Sc2Hf2Al3 (P6/mmm)

Sc2Hf2Al3 was modelled from Sc2Ta2Al3 (P6/mmm; itself made from Hf4Al3 by substitution) by replacing Ta by Hf.

The geometry is from PBEsol (VASP, 450 eV cutoff) under symmetry constraints. Single-point runs followed with r2SCAN (VASP). Values from the machine-learned potential PET-MAD-S 1.6 follow a separate relaxation.

Computing times, on virtual CPUs of a shared server
Method | k-points | One run
PBEsol (VASP) | 8×8×7 | 97 s on 1 CPU
r2SCAN (VASP) | 8×8×7 | 3.4 min on 2 CPUs
PET-MAD-S 1.6 | n/a | under 1 s on 1 CPU
One run is the wall time to compute the 7-atom cell from scratch, at fixed geometry with those k-points, plus any analysis of its bands, orbitals and charges, which differs between methods.

The density of states is a broadened average over interpolated bands, and can be 20% or more from the value at the Fermi level itself.

The crystal is hexagonal (P6/mmm). Its primitive cell in POSCAR format:
Sc2Hf2Al3
1.0
5.3806 0 0
-2.6903 4.6598 0
0 0 5.3675
Al Sc Hf
3 2 2
Direct
0 0.5 0
0.5 0.5 0
0.5 0 0
0.6667 0.3333 0.5
0.3333 0.6667 0.5
0 0 0.251
0 0 0.749

At 0 K, PET-MAD-S 1.6 finds no imaginary vibration in a supercell of 56 atoms.

Property | PBEsol | PET-MAD-S 1.6 | r2SCAN
Formation energy (eV/atom) | −0.359 | −0.374 | n/a
Volume per atom (Å³) | 19.23 | 19.77 | n/a
Bulk modulus (GPa) | n/a | 80 | n/a
Density of states at E_F (states/eV per atom) | 0.83 | n/a | 0.74

It has no band gap in PBEsol, and the states at the Fermi level are mainly Sc d and Hf d.